Relaxed structures: AgCuO2

Films of AgCuO2 with (010) faces were cut to different thicknesses. Each has the bulk's composition, and bare surfaces. Indices refer to the conventional cell of the ordered crystal (C2/m). The in-plane lattice was held at the bulk's, and all atoms relaxed.

AgCuO2 (C2/m), relaxed in PBE (VASP):
{"group": "C2/m", "cell": {"a": 6.651, "b": 2.832, "c": 5.996, "beta": 112.11}, "sites": [["Ag", "2a", 0, 0, 0], ["Cu", "2d", 0, 0.5, 0.5], ["O", "4i", 0.1188, 0, 0.7164]]}

The (010) surface of AgCuO2 (C2/m), 4.2 Å film, relaxed in PBE (VASP):
12
Lattice="5.9949 -0.0043 0 -2.4997 6.1638 0 0 0 15.8315" pbc="T T F"
O 0.661 2.289 6.622
Ag -1.25 3.082 6.586
O 2.834 3.871 6.622
Cu 2.997 -0.002 6.685
Ag 0 0 7.916
O 4.139 0.872 7.916
Cu 1.748 3.08 7.916
O -0.644 5.288 7.916
Cu 2.997 -0.002 9.147
O 0.661 2.289 9.209
Ag -1.25 3.082 9.246
O 2.834 3.871 9.209

The (010) surface of AgCuO2 (C2/m), 5.7 Å film, relaxed in PBE (VASP):
16
Lattice="5.9949 -0.0043 0 -2.4997 6.1638 0 0 0 17.2473" pbc="T T F"
Ag 0 0 6.848
O 4.234 1.087 6.765
O 0.511 1.991 6.765
Ag -1.25 3.082 6.848
O 2.984 4.168 6.765
O -0.739 5.073 6.765
Cu 2.997 -0.002 7.366
Cu 1.748 3.08 7.367
Cu 2.997 -0.002 9.88
Cu 1.748 3.08 9.881
Ag 0 0 10.4
Ag -1.25 3.082 10.4
O 4.234 1.086 10.482
O 0.511 1.991 10.483
O 2.984 4.168 10.483
O -0.739 5.073 10.482

The (010) surface of AgCuO2 (C2/m), 7.1 Å film, relaxed in PBE (VASP):
20
Lattice="5.9949 -0.0043 0 -2.4997 6.1638 0 0 0 18.663" pbc="T T F"
Ag -1.25 3.082 6.58
Cu 2.997 -0.002 6.764
O 0.64 2.086 6.76
O 2.855 4.074 6.76
Ag 0 0 7.508
O 4.113 0.91 7.907
Cu 1.748 3.08 7.913
O -0.618 5.25 7.907
Cu 2.997 -0.002 9.332
O 0.767 2.346 9.332
Ag -1.25 3.082 9.332
O 2.729 3.814 9.332
O 4.113 0.91 10.756
Cu 1.748 3.08 10.75
O -0.618 5.25 10.756
Ag 0 0 11.155
Cu 2.997 -0.002 11.899
O 0.64 2.086 11.903
O 2.855 4.074 11.903
Ag -1.25 3.082 12.083

The (010) surface of AgCuO2 (C2/m), 8.5 Å film, relaxed in PBE (VASP):
24
Lattice="5.9949 -0.0043 0 -2.4997 6.1638 0 0 0 20.0788" pbc="T T F"
Cu 2.997 -0.002 6.167
Ag 0 0 7.235
O 4.101 0.991 7.248
O 0.649 2.178 7.23
Ag -1.25 3.082 7.197
O 2.847 3.982 7.23
O -0.606 5.168 7.248
Cu 1.748 3.08 8.481
Cu 2.997 -0.002 8.666
O 0.79 2.298 9.951
Ag -1.25 3.082 10.015
O 2.706 3.861 9.951
Ag 0 0 10.064
O 3.956 0.779 10.128
O -0.46 5.38 10.128
Cu 1.748 3.08 11.413
Cu 2.997 -0.002 11.598
O 4.096 0.9 12.849
O 0.644 2.086 12.831
Ag -1.25 3.082 12.844
O 2.851 4.073 12.831
O -0.601 5.26 12.849
Ag 0 0 12.882
Cu 1.748 3.08 13.912
